Relaxed structures: La3GeN

One point defect at a time was put into La3GeN: La vacancy (14-fold site); La vacancy (13-fold site); H interstitial. The perfect cell has 30 atoms. Its lattice was held, and the atoms relaxed.

La3GeN (C2/m), relaxed in r2SCAN:
{"group": "C2/m", "cell": {"a": 9.93, "b": 9.93, "c": 5.143, "beta": 90.0}, "sites": [["Ge", "2a", 0, 0, 0], ["Ge", "2b", 0, 0.5, 0], ["La", "4e", 0.25, 0.25, 0], ["La", "4h", 0, 0.1985, 0.5], ["La", "4i", 0.1986, 0.5, 0.5002], ["N", "4f", 0.25, 0.25, 0.5]]}

La3GeN (C2/m), relaxed in PBEsol:
{"group": "C2/m", "cell": {"a": 9.869, "b": 9.869, "c": 5.01, "beta": 90.0}, "sites": [["Ge", "2a", 0, 0, 0], ["Ge", "2b", 0, 0.5, 0], ["La", "4e", 0.25, 0.25, 0], ["La", "4h", 0, 0.2126, 0.5], ["La", "4i", 0.2125, 0.5, 0.4997], ["N", "4f", 0.25, 0.25, 0.5]]}

A neutral La vacancy (14-fold site) in La3GeN (C2/m), 30-atom cell, relaxed in r2SCAN:
29
Lattice="7.0218 0 5.1426 0 7.0218 5.1426 -7.0218 -7.0218 5.1426" pbc="T T T"
La -1.985 -1.395 2.038
N -3.511 -3.511 2.571
N -0.09 -0.023 2.669
Ge 3.289 0.011 4.931
Ge 0 -3.511 5.143
La -0.126 -0.158 5.1
Ge -3.511 0 5.143
Ge -0.005 3.351 5.126
La 3.511 3.511 5.143
La -3.265 -3.22 5.151
La -5.057 -5.56 7.484
La 2.119 1.333 7.562
La 5.62 2.052 7.587
La 1.441 4.994 7.564
N -3.543 -3.503 7.704
La 1.397 -2.148 7.736
N 0 0 7.714
La -1.397 2.148 7.691
N 3.543 3.503 7.724
La -5.62 -2.052 7.841
La -1.441 -4.994 7.864
La -2.119 -1.333 7.866
La 5.057 5.56 7.943
Ge 0.005 -3.351 10.302
La 0.126 0.158 10.327
La 3.265 3.22 10.277
Ge -3.289 -0.011 10.497
N 0.09 0.023 12.759
La 1.985 1.395 13.389

A neutral La vacancy (14-fold site) in La3GeN (C2/m), 30-atom cell, relaxed in PBEsol:
29
Lattice="6.9781 0 5.0099 0 6.9781 5.0099 -6.9781 -6.9781 5.0099" pbc="T T T"
La -1.82 -1.576 1.89
N -3.489 -3.489 2.505
N -0.098 -0.062 2.573
Ge 3.316 -0.003 4.843
Ge 0 -3.489 5.01
La -3.279 -3.178 5.033
La -0.212 -0.157 4.971
Ge -3.489 0 5.01
Ge -0.025 3.31 4.982
La 3.489 3.489 5.01
La 1.909 1.553 7.22
La -5.158 -5.387 7.343
La 5.444 1.883 7.288
La 1.609 5.131 7.379
N -3.541 -3.501 7.483
La 1.54 -1.966 7.454
N 0 0 7.515
N 3.541 3.501 7.547
La -1.54 1.966 7.576
La -1.609 -5.131 7.65
La -5.444 -1.883 7.742
La 5.158 5.387 7.687
La -1.909 -1.553 7.81
Ge 0.025 -3.31 10.048
La 3.279 3.178 9.997
La 0.212 0.157 10.058
Ge -3.316 0.003 10.187
N 0.098 0.062 12.457
La 1.82 1.576 13.14

A neutral La vacancy (13-fold site) in La3GeN (C2/m), 30-atom cell, relaxed in r2SCAN:
{"group": "C2/m", "cell": {"a": 14.297, "b": 9.93, "c": 11.183, "beta": 106.62}, "sites": [["Ge", "4i", 0.08, 0.5, 0.8381], ["Ge", "4i", 0.1058, 0, 0.8465], ["Ge", "4i", 0.2377, 0.5, 0.5016], ["La", "2d", 0, 0.5, 0.5], ["La", "4e", 0.25, 0.25, 0], ["La", "4g", 0, 0.2037, 0], ["La", "4i", 0.135, 0.5, 0.1517], ["La", "4i", 0.2127, 0, 0.1975], ["La", "8j", 0.0673, 0.2051, 0.3283], ["La", "8j", 0.1726, 0.2099, 0.6528], ["N", "4h", 0, 0.2549, 0.5], ["N", "8j", 0.1652, 0.2471, 0.1748]]}

A neutral La vacancy (13-fold site) in La3GeN (C2/m), 30-atom cell, relaxed in PBEsol:
{"group": "C2/m", "cell": {"a": 14.064, "b": 9.869, "c": 11.067, "beta": 107.65}, "sites": [["Ge", "4i", 0.0811, 0.5, 0.8364], ["Ge", "4i", 0.0955, 0, 0.8502], ["Ge", "4i", 0.2368, 0.5, 0.5007], ["La", "2d", 0, 0.5, 0.5], ["La", "4e", 0.25, 0.25, 0], ["La", "4g", 0, 0.2216, 0], ["La", "4i", 0.1402, 0.5, 0.1567], ["La", "4i", 0.2032, 0, 0.1834], ["La", "8j", 0.0772, 0.2092, 0.3344], ["La", "8j", 0.167, 0.209, 0.6575], ["N", "4h", 0, 0.2574, 0.5], ["N", "8j", 0.1688, 0.2502, 0.1778]]}

A neutral H interstitial in La3GeN (C2/m), 30-atom cell, relaxed in r2SCAN:
31
Lattice="7.0218 0 5.1426 0 7.0218 5.1426 -7.0218 -7.0218 5.1426" pbc="T T T"
La -2.093 -1.418 2.571
N 0.026 0.049 2.55
Ge -0.078 -3.368 5.033
H -5.161 -5.372 5.143
La -3.791 -3.375 5.133
La 0.045 0.039 5.114
Ge 3.443 -0.043 5.172
Ge -0.142 3.589 5.252
La -1.367 -4.891 7.495
La -4.82 -5.69 7.562
La 1.34 -2.153 7.614
La 1.426 4.93 7.618
N -3.532 -3.535 7.698
N 3.462 -3.537 7.735
La -2.102 -1.419 7.652
N -0.002 0.011 7.716
La 2.13 1.381 7.714
N 3.5 3.513 7.712
La -1.419 2.085 7.809
La 5.664 2.171 7.813
La 4.93 5.613 7.775
La -5.642 -2.144 7.933
La -0.136 -6.741 10.295
La -3.356 -3.629 10.269
Ge -0.157 -3.354 10.285
Ge -3.271 -0.24 10.285
La 0.118 -0.155 10.301
Ge 3.554 0.068 10.255
La 3.471 3.466 10.313
N 0.024 0.022 12.872
La 2.18 1.309 13.008

A neutral H interstitial in La3GeN (C2/m), 30-atom cell, relaxed in PBEsol:
31
Lattice="6.9781 0 5.0099 0 6.9781 5.0099 -6.9781 -6.9781 5.0099" pbc="T T T"
La -1.995 -1.494 2.505
N 0.011 0.019 2.491
Ge -0.009 -3.428 4.932
H -5.156 -5.311 5.01
La -3.728 -3.371 5.005
La 0.029 0.015 4.995
Ge 3.427 -0.042 5.051
Ge -0.061 3.498 5.087
La -1.47 -4.955 7.285
La -4.921 -5.535 7.415
La 1.437 -2.036 7.398
La 1.501 4.988 7.423
N -3.499 -3.495 7.51
N 3.47 -3.5 7.529
La -2.028 -1.473 7.472
N -0.011 -0.003 7.521
La 1.997 1.492 7.515
N 3.492 3.5 7.509
La -1.499 1.988 7.607
La 5.525 2.052 7.631
La 4.963 5.517 7.558
La -5.512 -2.019 7.745
La -0.118 -6.739 10.025
La -3.334 -3.619 10.013
Ge -0.122 -3.367 10.02
Ge -3.317 -0.172 10.02
La 0.13 -0.156 10.027
Ge 3.531 0.062 9.979
La 3.474 3.46 10.035
N 0.005 0.01 12.53
La 2.046 1.432 12.624
